Tetragonal CdFe2F8 from first principles

The starting structure is that of CaCu2F8 (I422), with Cu replaced by Fe, and Ca replaced by Cd.

Method
VASP relaxed the atoms and the lattice in PBE+U, with PBE PAW potentials (F, Fe_pv, Cd), a 520 eV cutoff, Gaussian smearing of 0.05 eV, U = 5.3 eV on Fe d and 6×6×6 k-points along the computed cell's own vectors. r2SCAN was run once at that geometry, with no U, from the same starting spins. The spins are collinear and spin–orbit coupling is left out, so no moment has an orbital part. An atom's moment is the part within a sphere round it, so the atoms' moments needn't add up to the cell's. In a test, such moments on V to Ni lay typically 0.2 to 0.4 μB from measured ordered moments. In a test, a search of spin orders like the one below ended with antiparallel spins for three in four known antiferromagnets, and with parallel ones for seven in eight ferromagnets.

Computing times, on virtual CPUs of a shared server
Method | k-points | Work | Runs | Total CPU time
PBE+U (VASP) | 6×6×6 | 1 cell of 11 atoms, relaxed | 9 | 1.9 h
r2SCAN (VASP) | 6×6×6 | 1 cell of 11 atoms, fixed geometry | 1 | 64 min
A total includes any relaxation, mostly from another method's geometry, and further runs for band edges, spin states, other properties or references, whose cells and meshes can differ.

A machine-learned potential finds that the relaxed structure, once disturbed, distorts and gains about 118 meV per atom or more. The PBE+U formation energy is against the pure elements, each relaxed by the same method but with no U on Fe. It includes the fitted corrections of Wang et al. (2021) that the Materials Project uses: −0.462 eV for each F and −2.256 eV for each Fe. In a test on known compounds, such values lay typically 0.05 eV per atom from measured enthalpies, and over 0.18 in one case of ten. It doesn't show whether the crystal is stable against other compounds.

Results
Property | Method and value
Net spin moment of the 11-atom cell | PBE+U gives 0.00 μB, r2SCAN gives 0.00 μB
Formation energy | PBE+U gives −2.424 eV/atom
Volume | PBE+U gives 13.25 Å³ per atom

In PBE+U the state given has antiparallel spins that cancel, and a gap at the computed k-points. Its spins started with sizes of 5 μB on Fe. The crystal was first relaxed from a start with parallel spins, and two other patterns of signs were then tried at that geometry. The lower lay 13 meV per atom of Fe below the first state, so it was relaxed in its turn and is the one given. The first had parallel spins, with a net moment of 10.00 μB for this cell. An order that wasn't tried may lie lower. The relaxation kept the symmetry of the atoms and their starting spins. Any distortions of under 0.02 Å were then averaged out.

Structure
The crystal is tetragonal (I422). Its 11-atom cell in JSON:
{"lattice_angstrom": [[-2.5908, 2.5908, 5.43], [2.5908, -2.5908, 5.43], [2.5908, 2.5908, -5.43]], "species": ["F", "F", "F", "F", "F", "F", "F", "F", "Fe", "Fe", "Cd"], "fractional": [[0.6688, 0.1574, 0.0994], [0.4306, 0.942, 0.0994], [0.8426, 0.3312, 0.9006], [0.3312, 0.4306, 0.4885], [0.058, 0.5694, 0.9006], [0.5694, 0.6688, 0.5115], [0.1574, 0.058, 0.4885], [0.942, 0.8426, 0.5115], [0.75, 0.25, 0.5], [0.25, 0.75, 0.5], [0.0, 0.0, 0.0]]}

Spin moments in μB, in the same order of atoms:
PBE+U: 0.08 0.08 0.08 −0.08 0.08 −0.08 −0.08 −0.08 4.41 −4.41 0.00
r2SCAN: 0.10 0.10 0.10 −0.10 0.10 −0.10 −0.10 −0.10 4.27 −4.27 0.00